Relaxed structures: MnRhNiAl

In MnRhNiAl, every Rh atom was replaced by Ir or Au. Each began in the structure of MnRhNiAl, and the atoms and the lattice relaxed within its symmetry.

MnRhNiAl (Pmmm), spin-polarized, relaxed in HSE06 (our DFT code) (doubtful: it relaxed to a cell whose proportions differ from the given one's by over 8%):
{"group": "Pmmm", "cell": {"a": 3.029, "b": 4.095, "c": 4.249}, "sites": [["Al", "1g", 0, 0.5, 0.5], ["Mn", "1a", 0, 0, 0], ["Ni", "1f", 0.5, 0.5, 0], ["Rh", "1d", 0.5, 0, 0.5]]}

MnRhNiAl (Pmmm), spin-polarized, relaxed in HISS (our DFT code) (doubtful: it relaxed to a cell whose proportions differ from the given one's by over 8%):
{"group": "Pmmm", "cell": {"a": 3.028, "b": 4.087, "c": 4.248}, "sites": [["Al", "1g", 0, 0.5, 0.5], ["Mn", "1a", 0, 0, 0], ["Ni", "1f", 0.5, 0.5, 0], ["Rh", "1d", 0.5, 0, 0.5]]}

MnIrNiAl (Pmmm), spin-polarized, relaxed in LDA (our DFT code):
{"group": "Pmmm", "cell": {"a": 3.269, "b": 3.863, "c": 3.915}, "sites": [["Al", "1g", 0, 0.5, 0.5], ["Ir", "1d", 0.5, 0, 0.5], ["Mn", "1a", 0, 0, 0], ["Ni", "1f", 0.5, 0.5, 0]]}

MnIrNiAl (Pmmm), spin-polarized, relaxed in r2SCAN (our DFT code) (doubtful: it relaxed to a cell whose proportions differ from the given one's by over 8%):
{"group": "Pmmm", "cell": {"a": 3.019, "b": 4.101, "c": 4.213}, "sites": [["Al", "1g", 0, 0.5, 0.5], ["Ir", "1d", 0.5, 0, 0.5], ["Mn", "1a", 0, 0, 0], ["Ni", "1f", 0.5, 0.5, 0]]}

MnIrNiAl (Pmmm), spin-polarized, relaxed in HSE06 (our DFT code) (doubtful: it relaxed to a cell whose proportions differ from the given one's by over 8%):
{"group": "Pmmm", "cell": {"a": 2.996, "b": 4.125, "c": 4.292}, "sites": [["Al", "1g", 0, 0.5, 0.5], ["Ir", "1d", 0.5, 0, 0.5], ["Mn", "1a", 0, 0, 0], ["Ni", "1f", 0.5, 0.5, 0]]}

MnIrNiAl (Pmmm), spin-polarized, relaxed in HISS (our DFT code) (doubtful: it relaxed to a cell whose proportions differ from the given one's by over 8%):
{"group": "Pmmm", "cell": {"a": 2.989, "b": 4.117, "c": 4.293}, "sites": [["Al", "1g", 0, 0.5, 0.5], ["Ir", "1d", 0.5, 0, 0.5], ["Mn", "1a", 0, 0, 0], ["Ni", "1f", 0.5, 0.5, 0]]}

MnAuNiAl (Pmmm), spin-polarized, not the ground state, relaxed in LDA (our DFT code):
{"group": "Pmmm", "cell": {"a": 3.689, "b": 3.702, "c": 3.776}, "sites": [["Al", "1f", 0.5, 0.5, 0], ["Au", "1g", 0, 0.5, 0.5], ["Mn", "1a", 0, 0, 0], ["Ni", "1d", 0.5, 0, 0.5]]}

MnAuNiAl (Pmmm), spin-polarized, not the ground state, relaxed in r2SCAN (our DFT code) (doubtful):
{"group": "Pmmm", "cell": {"a": 3.631, "b": 3.907, "c": 3.979}, "sites": [["Al", "1g", 0, 0.5, 0.5], ["Au", "1d", 0.5, 0, 0.5], ["Mn", "1a", 0, 0, 0], ["Ni", "1f", 0.5, 0.5, 0]]}

MnAuNiAl (Pmmm), spin-polarized, not the ground state, relaxed in HSE06 (our DFT code) (doubtful):
{"group": "Pmmm", "cell": {"a": 3.532, "b": 4.042, "c": 4.097}, "sites": [["Al", "1g", 0, 0.5, 0.5], ["Au", "1d", 0.5, 0, 0.5], ["Mn", "1a", 0, 0, 0], ["Ni", "1f", 0.5, 0.5, 0]]}

MnAuNiAl (Pmmm), spin-polarized, not the ground state, relaxed in HISS (our DFT code) (doubtful):
{"group": "Pmmm", "cell": {"a": 3.508, "b": 4.06, "c": 4.16}, "sites": [["Al", "1g", 0, 0.5, 0.5], ["Au", "1d", 0.5, 0, 0.5], ["Mn", "1a", 0, 0, 0], ["Ni", "1f", 0.5, 0.5, 0]]}

MnAuNiAl (Pmmm), held on the lattice of MnRhNiAl, spin-polarized, relaxed in PBEsol (VASP):
{"group": "Pmmm", "cell": {"a": 3.156, "b": 3.951, "c": 4.047}, "sites": [["Al", "1g", 0, 0.5, 0.5], ["Au", "1d", 0.5, 0, 0.5], ["Mn", "1a", 0, 0, 0], ["Ni", "1f", 0.5, 0.5, 0]]}

MnAuNiAl (Pmmm), held on the lattice of MnRhNiAl, spin-polarized, relaxed in LDA (our DFT code):
{"group": "Pmmm", "cell": {"a": 3.145, "b": 3.896, "c": 3.988}, "sites": [["Al", "1g", 0, 0.5, 0.5], ["Au", "1d", 0.5, 0, 0.5], ["Mn", "1a", 0, 0, 0], ["Ni", "1f", 0.5, 0.5, 0]]}

MnAuNiAl (Pmmm), held on the lattice of MnRhNiAl, spin-polarized, relaxed in r2SCAN (our DFT code):
{"group": "Pmmm", "cell": {"a": 3.055, "b": 4.056, "c": 4.172}, "sites": [["Al", "1g", 0, 0.5, 0.5], ["Au", "1d", 0.5, 0, 0.5], ["Mn", "1a", 0, 0, 0], ["Ni", "1f", 0.5, 0.5, 0]]}

MnAuNiAl (Pmmm), held on the lattice of MnRhNiAl, spin-polarized, relaxed in HSE06 (our DFT code) (doubtful):
{"group": "Pmmm", "cell": {"a": 3.029, "b": 4.095, "c": 4.249}, "sites": [["Al", "1g", 0, 0.5, 0.5], ["Au", "1d", 0.5, 0, 0.5], ["Mn", "1a", 0, 0, 0], ["Ni", "1f", 0.5, 0.5, 0]]}

MnAuNiAl (Pmmm), held on the lattice of MnRhNiAl, spin-polarized, relaxed in HISS (our DFT code) (doubtful):
{"group": "Pmmm", "cell": {"a": 3.029, "b": 4.087, "c": 4.247}, "sites": [["Al", "1g", 0, 0.5, 0.5], ["Au", "1d", 0.5, 0, 0.5], ["Mn", "1a", 0, 0, 0], ["Ni", "1f", 0.5, 0.5, 0]]}
